Relaxed structures: Mo3S4SeTe

In Mo3S4SeTe, a fraction x of the Mo atoms was replaced by Re. Every composition used one cell of 9 atoms with 3 of these sites, and the atoms and the lattice relaxed.

ReMo2S4SeTe (Cm), relaxed in rVV10:
{"group": "Cm", "cell": {"a": 13.089, "b": 3.293, "c": 10.044, "beta": 122.83}, "sites": [["Mo", "2a", 0.1708, 0.5, 0.3438], ["Mo", "2a", 0.3349, 0, 0.6589], ["Re", "2a", 0, 0, 0.9964], ["S", "2a", 0.1742, 0.5, 0.587], ["S", "2a", 0.2124, 0, 0.2004], ["S", "2a", 0.341, 0, 0.9062], ["S", "2a", 0.3899, 0.5, 0.5281], ["Se", "2a", 0.0689, 0.5, 0.8636], ["Te", "2a", 0.4719, 0.5, 0.2496]]}

Re2MoS4SeTe (Cm), relaxed in rVV10:
{"group": "Cm", "cell": {"a": 12.821, "b": 3.199, "c": 10.18, "beta": 119.52}, "sites": [["Mo", "2a", 0.161, 0.5, 0.3335], ["Re", "2a", 0.0121, 0, 0.0265], ["Re", "2a", 0.3147, 0, 0.6299], ["S", "2a", 0.1038, 0, 0.4703], ["S", "2a", 0.1673, 0.5, 0.0969], ["S", "2a", 0.3029, 0.5, 0.8045], ["S", "2a", 0.3253, 0, 0.4051], ["Se", "2a", 0.4308, 0, 0.1454], ["Te", "2a", 0.0181, 0, 0.7538]]}

Re3S4SeTe (Cm), relaxed in rVV10:
{"group": "Cm", "cell": {"a": 12.884, "b": 3.242, "c": 10.036, "beta": 120.43}, "sites": [["Re", "2a", 0.1855, 0.5, 0.3677], ["Re", "2a", 0.3437, 0, 0.6771], ["Re", "2a", 0.4809, 0.5, 0.9605], ["S", "2a", 0.1809, 0.5, 0.5988], ["S", "2a", 0.1918, 0, 0.1884], ["S", "2a", 0.3287, 0, 0.9083], ["S", "2a", 0.396, 0.5, 0.5355], ["Se", "2a", 0.0748, 0.5, 0.8553], ["Te", "2a", 0.4817, 0.5, 0.2423]]}
